Crystal record: BiAl3O6 (Cm)

This crystal was built from GaAl3O6 (Cm; itself made from Al2O3 by substitution) by replacing Ga by Bi.

Method
PBE: plane-wave DFT (VASP), gave the structure
HSE06@PBE: hybrid DFT (GPAW), at the PBE geometry
MACE-MPA-0: machine-learned potential, relaxed for itself

Computing times, on virtual CPUs of a shared server
Method | k-points | One run
PBE (VASP) | 8×4×8 | not given
r2SCAN+D4 (VASP) | 8×4×8 | not given
HSE06@PBE (GPAW) | 4×3×4 | 7.9 min on 4 CPUs
MACE-MPA-0 | n/a | under 1 s on 1 CPU
One run is the wall time to compute the 10-atom cell from scratch, at fixed geometry with those k-points, plus any analysis of its bands, orbitals and charges, which differs between methods.

The cell's proportions changed by 24% as it relaxed. The HSE06@PBE k-mesh misses a band edge, which was reached by a step of 0.10 eV along the PBE bands. Spin-orbit coupling is left out of the properties listed below, though the crystal holds Bi.

Structure
{"space_group": "Cm (No. 8)", "abc_angstrom": [14.754, 2.975, 5.834], "angles": [90, 109.41, 90], "sites": [["O", "2a", 0.8406, 0, 0.8952], ["O", "2a", 0.1618, 0, 0.0984], ["O", "2a", 0.4762, 0, 0.8016], ["O", "2a", 0.4724, 0, 0.3007], ["O", "2a", 0.2061, 0, 0.5314], ["O", "2a", 0.8328, 0, 0.4246], ["Al", "2a", 0.9036, 0, 0.2143], ["Al", "2a", 0.6993, 0, 0.3142], ["Al", "2a", 0.3397, 0, 0.6959], ["Bi", "2a", 0.0675, 0, 0.7237]]}

Stability
At 0 K, MACE-MPA-0 finds almost no stiffness against one strain.

Properties
Property | Method and value
Band gap (eV) | PBE gives 1.50, HSE06@PBE gives 2.56
Formation energy (eV/atom) | PBE gives −2.371, MACE-MPA-0 gives −2.509
Volume per atom (Å³) | PBE gives 12.08, MACE-MPA-0 gives 12.11
Harmonic-mean electron mass (m_e) | PBE gives 1.221

In PBE the gap is indirect; the valence edge is mainly O p; the conduction edge is mainly O p and Bi p.